Computed properties of AgPb (P4/nmm)

AgPb was built from Pb (Fm-3m) by making a 2 + 2 superlattice of Pb and Ag (001) planes.

We optimised the atoms and lattice with plane-wave PBEsol in VASP, keeping the symmetry. For comparison we relaxed it with the machine-learned potential PET-OMat-S.

Computing times, on virtual CPUs of a shared server
Method | k-points | One run
PBEsol (VASP) | 10×10×4 | 48 s on 1 CPU
PET-OMat-S | n/a | under 1 s on 1 CPU
One run is the wall time to compute the 4-atom cell from scratch, at fixed geometry with those k-points, plus any analysis of its bands, orbitals and charges, which differs between methods.

The cell's proportions changed by 23% as it relaxed. The plasma energy is the unscreened one, from the bands' slopes on the Fermi surface, which was sampled on a fine grid of its own, and not on the k-mesh. It is not the plasmon's energy, which is shifted by transitions between bands. Among metals that have been measured, Drude fits to optical data mostly come within 10% of such values for simple and noble metals. They are up to about 40% lower for transition metals and their compounds, and lower still for strongly correlated ones. The mean over directions is a root mean square. Spin-orbit coupling can matter with Pb: in tests on metals with 5d elements, it lowered the plasma energy by 5% typically and 17% at most. The product ρλ of resistivity and mean free path follows from the Fermi surface alone, which was sampled on a fine grid of its own, and not on the k-mesh. It assumes one mean free path λ for all electrons, and gives neither ρ nor λ by itself. The smaller it is, the less resistivity a thin film's or wire's surfaces add. As a guide to real films it is rough: among metals that have been measured, fits to resistivity against thickness match it for some, and are larger for most, at times tenfold. The mean over directions is a harmonic one. Spin-orbit coupling can matter with Pb: in tests on W and Pt, it raised ρλ by 10 to 25%.

The crystal is tetragonal (P4/nmm). Its primitive cell in extended XYZ format, in Å:
4
Lattice="3.4253 0 0 0 3.4253 0 0 0 7.9033" pbc="T T T"
Ag 0 0 0.283
Ag 1.713 1.713 1.692
Pb 0 0 3.59
Pb 1.713 1.713 6.289

Method | Formation energy (eV/atom) | Volume per atom (Å³) | Drude plasma energy (mean over directions), in eV | Resistivity times mean free path, ρλ (mean over directions), in 10⁻¹⁶ Ω m²
PBEsol | 0.055 | 23.18 | 7.14 | 10.1
PET-OMat-S | 0.032 | 24.58 | n/a | n/a

It has no band gap in PBEsol.

At 0 K, PBEsol finds no imaginary vibration at the zone centre. In PBEsol it is unstable against its elements.